Relaxed structures: CdZnF4

In CdZnF4, every Cd atom was replaced by Mg or Hg. Each began in the structure of CdZnF4, and the atoms and the lattice relaxed within its symmetry.

MgZnF4 (I41/amd), held on the lattice of CdZnF4, relaxed in PBE (VASP):
{"group": "I4_1/amd", "origin": 2, "cell": {"a": 5.31, "c": 10.521}, "sites": [["F", "16f", 0.2466, 0, 0], ["Mg", "4a", 0, 0.25, 0.875], ["Zn", "4b", 0, 0.25, 0.375]]}
